Crystal record: La3CdHg2 (P-3m1)

La3CdHg2 was built from LaCd (Pm-3m) by replacing 66.7% of the Cd by Hg in an ordered pattern.

We optimised the atoms and lattice with plane-wave r2SCAN in VASP, keeping the symmetry. For comparison we relaxed it with PBEsol (VASP) and the machine-learned potential PET-MAD-S 1.6.

Computing times, on virtual CPUs of a shared Intel Xeon server
Method | k-points | One run
r2SCAN (VASP) | 8×8×5 | not given
r2SCAN (GPAW) | 8×8×5 | 24 min on 8 CPUs
PBEsol (VASP) | 8×8×5 | not given
PET-MAD-S 1.6 | n/a | under 1 s on 1 CPU
One run is the wall time to compute the 6-atom cell from scratch, at fixed geometry with those k-points, plus any analysis of its bands, orbitals and charges, which differs between methods.

The density of states is a broadened average over interpolated bands, and can be 20% or more from the value at the Fermi level itself.

The crystal is trigonal (P-3m1). Its primitive cell in extended XYZ format, in Å:
6
Lattice="3.9059 0 3.9059 0 3.9059 3.9059 -3.9092 -3.9092 3.9092" pbc="T T T"
Hg -0.097 -0.097 0.097
Hg 0.095 0.095 7.717
Cd -0.001 -0.001 3.907
La -1.956 -1.956 5.862
La 2.012 2.012 5.799
La -2.014 -2.014 2.014

Property | Method and value
Formation energy (eV/atom) | r2SCAN gives −0.516, PBEsol gives −0.473, PET-MAD-S 1.6 gives −0.503
Volume per atom (Å³) | r2SCAN gives 29.82, PBEsol gives 28.41, PET-MAD-S 1.6 gives 29.82
Bulk modulus (GPa) | PET-MAD-S 1.6 gives 50
Density of states within 0.4 eV of E_F (states/eV per atom) | r2SCAN gives 1.06, PBEsol gives 1.09

It has no band gap in r2SCAN. PBEsol in the program GPAW has no result, as it didn't converge within the allowed steps. LDA in the program GPAW has no result, as it didn't converge within the allowed steps.

At 0 K, PET-MAD-S 1.6 finds no imaginary vibration in a supercell of 48 atoms.